Tetragonal CeNO4 from first principles

This crystal was modelled from LaNO4 (I41/amd; itself made from YPO4 by substitution) by replacing La by Ce.

How was it computed?
PBE: plane-wave DFT (VASP), gave the structure
SevenNet-l3i5: machine-learned potential, relaxed for itself

Computing times, on virtual CPUs of a shared server
Method | k-points | One run
PBE (VASP) | 7×7×7 | 4.9 min on 2 CPUs
SevenNet-l3i5 | n/a | under 1 s on 1 CPU
One run is the wall time to compute the 12-atom cell from scratch, at fixed geometry with those k-points, plus any analysis of its bands, orbitals and charges, which differs between methods.

A machine-learned potential finds that this structure, once disturbed, distorts and gains at least 166 meV per atom. The density of states is a broadened average over interpolated bands, and can be 20% or more from the value at the Fermi level itself. The orbitals' densities at the program's own Fermi level add up to more than the PBE density of states. Two such values in three are over 10% too low, and some by half. PBE often misses the gap of magnetic compounds like this one. The spins were started parallel, and another order may lie lower.

What does the calculation predict?
Formation energy (eV/atom): PBE gives −1.316, SevenNet-l3i5 gives −1.365
Spin moment per atom (μB): PBE gives 0.17
Volume per atom (Å³): PBE gives 12.23, SevenNet-l3i5 gives 11.99
Bulk modulus (GPa): SevenNet-l3i5 gives 102
Density of states within 0.4 eV of E_F (states/eV per atom): PBE gives 0.75

It has no band gap in PBE, and the states at the Fermi level are mainly Ce f.

What is known of its stability?
At 0 K, SevenNet-l3i5 finds no imaginary vibration at the zone centre.

Where are the atoms?
The crystal is tetragonal (I41/amd). Its primitive cell in POSCAR format:
CeNO4
1.0
-3.5022 3.5022 2.9904
3.5022 -3.5022 2.9904
3.5022 3.5022 -2.9904
N O Ce
2 8 2
Direct
0.25 0.75 0.5
0.5 0.5 0
0.2001 0.3594 0.8407
0.1094 0.7687 0.6593
0.1094 0.4501 0.3407
0.5187 0.3594 0.1593
0.6406 0.4813 0.8407
0.5499 0.8906 0.6593
0.2313 0.8906 0.3407
0.6406 0.7999 0.1593
0 0 0
0.75 0.25 0.5